Relaxed structures: Au2CuSn3

Films of Au2CuSn3 with (11-20) faces were cut to different thicknesses. Each has the bulk's composition, and bare surfaces. Indices refer to the conventional cell of the ordered crystal (R-3c). On the hexagonal axes of the simpler crystal in which Cu and Au aren't told apart, (11-20) is of the type {10-10}. The in-plane lattice was held at the bulk's, and all atoms relaxed.

The (11-20) surface of Au2CuSn3 (R-3c), 3.7 Å film, relaxed in PBEsol:
12
Lattice="6.8399 0.0002 0 -1.2357 10.0246 0 0 0 15.5057" pbc="T T F"
Sn 0.53 5.853 6.683
Sn 4.456 9.185 6.683
Sn 3.111 2.506 7.058
Au 4.886 6.564 7.543
Au 0.101 8.473 7.543
Cu 3.42 0 7.753
Cu 2.802 5.012 7.753
Au 5.504 1.552 7.962
Au 0.718 3.461 7.962
Sn 2.493 7.519 8.448
Sn 1.148 0.84 8.823
Sn 5.074 4.172 8.823

The (11-20) surface of Au2CuSn3 (R-3c), 7.4 Å film, relaxed in PBEsol:
24
Lattice="6.8399 0.0002 0 -1.2357 10.0246 0 0 0 19.2218" pbc="T T F"
Sn 0.533 5.911 6.716
Sn 4.454 9.126 6.716
Sn 3.111 2.506 6.84
Au 4.84 6.597 7.689
Au 0.146 8.44 7.689
Au 5.489 1.602 7.802
Au 0.734 3.41 7.802
Cu 3.45 0.005 7.923
Cu 2.772 5.008 7.923
Sn 1.092 0.832 8.866
Sn 5.13 4.181 8.866
Sn 2.493 7.519 8.868
Sn 4.512 0.832 10.355
Sn 1.71 4.181 10.355
Sn -0.927 7.518 10.353
Cu 0.03 0.005 11.298
Cu 6.192 5.008 11.298
Au 2.069 1.602 11.42
Au 4.153 3.41 11.42
Au 1.42 6.597 11.533
Au 3.566 8.44 11.533
Sn -0.309 2.506 12.382
Sn 3.953 5.911 12.506
Sn 1.034 9.126 12.506

The (11-20) surface of Au2CuSn3 (R-3c), 11.1 Å film, relaxed in PBEsol:
36
Lattice="6.8399 0.0002 0 -1.2357 10.0246 0 0 0 22.9378" pbc="T T F"
Sn 0.536 5.937 6.689
Sn 4.45 9.1 6.689
Sn 3.111 2.506 6.807
Au 5.497 1.59 7.805
Au 0.725 3.423 7.805
Au 4.853 6.587 7.784
Au 0.133 8.45 7.784
Cu 3.434 0.012 7.931
Cu 2.788 5 7.931
Sn 1.085 0.856 8.943
Sn 5.137 4.157 8.943
Sn 2.493 7.519 8.884
Sn 4.501 0.817 10.289
Sn 1.721 4.195 10.289
Sn -0.927 7.518 10.293
Cu 0 0 11.469
Au 2.022 1.644 11.451
Au 4.2 3.369 11.451
Cu -0.618 5.012 11.469
Au 1.405 6.656 11.487
Au 3.582 8.381 11.487
Sn -0.309 2.506 12.645
Sn 3.883 5.83 12.649
Sn 1.103 9.207 12.649
Sn 0.467 5.868 13.994
Sn 4.519 9.169 13.994
Sn 3.111 2.506 14.054
Cu 2.816 5.025 15.007
Cu 2.17 10.013 15.007
Au 4.879 6.602 15.132
Au 0.108 8.435 15.132
Au 5.471 1.575 15.154
Au 0.751 3.438 15.154
Sn 2.493 7.519 16.131
Sn 1.154 0.925 16.249
Sn 5.068 4.088 16.249
